Relaxed structures: Ti5MoRu4

Films of Ti5MoRu4 were cut with (110) or (101) faces. Each has the bulk's composition, and bare surfaces. Indices refer to the conventional cell of the ordered crystal (P4/mmm). On the cubic axes of the simpler crystal in which Mo and Ru aren't told apart, (110) is of the type {110} and (101) is of the type {510}. The in-plane lattice was held at the bulk's, and all atoms relaxed.

The (110) surface of Ti5MoRu4 (P4/mmm), 8.6 Å film, relaxed in r2SCAN:
40
Lattice="15.5366 0 0 0 4.3478 0 0 0 19.4772" pbc="T T F"
Mo 7.768 0 6.359
Ti 0 2.174 6.504
Ti 3.098 2.174 6.51
Ti 6.164 2.174 6.535
Ti 9.373 2.174 6.535
Ti 12.439 2.174 6.51
Ru 1.546 0 6.63
Ru 4.654 0 6.611
Ru 10.883 0 6.611
Ru 13.99 0 6.63
Ti 0 0 8.63
Ti 3.077 0 8.635
Ti 6.179 0 8.636
Ti 9.357 0 8.636
Ti 12.459 0 8.635
Mo 7.768 2.174 8.625
Ru 1.536 2.174 8.663
Ru 4.607 2.174 8.654
Ru 10.93 2.174 8.654
Ru 14.001 2.174 8.663
Ru 1.536 0 10.815
Ru 4.607 0 10.823
Ru 10.93 0 10.823
Ru 14.001 0 10.815
Ti 0 2.174 10.847
Ti 3.077 2.174 10.842
Ti 6.179 2.174 10.841
Ti 9.357 2.174 10.841
Ti 12.459 2.174 10.842
Mo 7.768 0 10.853
Ru 1.546 2.174 12.847
Ru 13.99 2.174 12.847
Ti 6.164 0 12.943
Ti 9.373 0 12.943
Ru 4.654 2.174 12.867
Ru 10.883 2.174 12.867
Ti 0 0 12.974
Ti 3.098 0 12.967
Ti 12.439 0 12.967
Mo 7.768 2.174 13.118

The (110) surface of Ti5MoRu4 (P4/mmm), 8.6 Å film, relaxed in PBEsol:
40
Lattice="15.4224 0 0 0 4.3171 0 0 0 19.4772" pbc="T T F"
Mo 7.711 0 6.421
Ti 0 2.159 6.513
Ti 3.068 2.159 6.521
Ti 6.112 2.159 6.547
Ti 9.31 2.159 6.547
Ti 12.354 2.159 6.521
Ru 1.535 0 6.647
Ru 4.622 0 6.633
Ru 10.8 0 6.633
Ru 13.887 0 6.647
Ti 0 0 8.637
Ti 3.054 0 8.642
Ti 6.134 0 8.645
Ti 9.288 0 8.645
Ti 12.369 0 8.642
Mo 7.711 2.159 8.63
Ru 1.527 2.159 8.667
Ru 4.577 2.159 8.66
Ru 10.846 2.159 8.66
Ru 13.896 2.159 8.667
Ru 1.527 0 10.81
Ru 4.577 0 10.818
Mo 7.711 0 10.847
Ru 10.846 0 10.818
Ru 13.896 0 10.81
Ti 0 2.159 10.84
Ti 3.054 2.159 10.835
Ti 6.134 2.159 10.832
Ti 9.288 2.159 10.832
Ti 12.369 2.159 10.835
Ru 1.535 2.159 12.83
Ru 4.622 2.159 12.844
Ru 10.8 2.159 12.844
Ru 13.887 2.159 12.83
Ti 6.112 0 12.93
Ti 9.31 0 12.93
Ti 0 0 12.964
Ti 3.068 0 12.957
Ti 12.354 0 12.957
Mo 7.711 2.159 13.056

The (101) surface of Ti5MoRu4 (P4/mmm), 12.0 Å film, relaxed in r2SCAN:
40
Lattice="15.8378 0 0 0 3.0743 0 0 0 24.3908" pbc="T T F"
Ti 9.037 0 6.588
Ru 1.125 1.537 6.689
Ti 12.14 0 7.267
Ru 4.294 1.537 7.252
Mo 7.262 1.537 7.535
Ti 15.321 0 7.612
Ti 2.478 0 8.19
Ru 10.379 1.537 8.252
Ti 5.444 0 8.837
Ru 13.378 1.537 8.832
Ti 8.574 0 9.535
Ru 0.568 1.537 9.484
Ru 3.616 1.537 10.09
Ti 11.596 0 10.171
Ti 14.642 0 10.673
Mo 6.76 1.537 10.669
Ti 1.842 0 11.232
Ru 9.838 1.537 11.312
Ti 4.874 0 11.845
Ru 12.845 1.537 11.907
Ti 7.972 0 12.546
Ru 0.002 1.537 12.484
Ru 3.009 1.537 13.079
Ti 11.004 0 13.158
Ti 14.043 0 13.718
Mo 6.087 1.537 13.722
Ti 1.251 0 14.219
Ru 9.23 1.537 14.301
Ti 4.273 0 14.855
Ru 12.278 1.537 14.907
Ti 7.403 0 15.554
Ru 15.307 1.537 15.559
Ru 2.467 1.537 16.139
Ti 10.369 0 16.201
Ti 13.363 0 16.779
Mo 5.584 1.537 16.856
Ti 0.707 0 17.124
Ru 8.553 1.537 17.138
Ru 11.722 1.537 17.702
Ti 3.81 0 17.803

The (101) surface of Ti5MoRu4 (P4/mmm), 12.0 Å film, relaxed in PBEsol:
40
Lattice="15.7217 0 0 0 3.0526 0 0 0 24.3908" pbc="T T F"
Ti 8.968 0 6.621
Ru 1.131 1.526 6.73
Ti 12.047 0 7.292
Ru 4.267 1.526 7.289
Ti 15.202 0 7.634
Mo 7.215 1.526 7.588
Ti 2.465 0 8.22
Ru 10.296 1.526 8.288
Ti 5.416 0 8.871
Ru 13.282 1.526 8.859
Ru 0.565 1.526 9.498
Ti 8.517 0 9.552
Ru 3.598 1.526 10.107
Ti 11.514 0 10.182
Ti 14.531 0 10.681
Mo 6.712 1.526 10.684
Ti 1.826 0 11.238
Ru 9.762 1.526 11.323
Ti 4.839 0 11.853
Ru 12.749 1.526 11.914
Ti 7.914 0 12.537
Ru 0.003 1.526 12.477
Ru 2.99 1.526 13.068
Ti 10.927 0 13.152
Ti 13.943 0 13.71
Mo 6.04 1.526 13.707
Ti 1.239 0 14.209
Ru 9.155 1.526 14.283
Ti 4.235 0 14.839
Ru 12.187 1.526 14.893
Ti 7.336 0 15.52
Ru 15.192 1.526 15.532
Ru 2.456 1.526 16.103
Ti 10.287 0 16.171
Ti 13.272 0 16.757
Mo 5.537 1.526 16.803
Ti 0.706 0 17.098
Ru 8.485 1.526 17.102
Ru 11.621 1.526 17.661
Ti 3.784 0 17.77
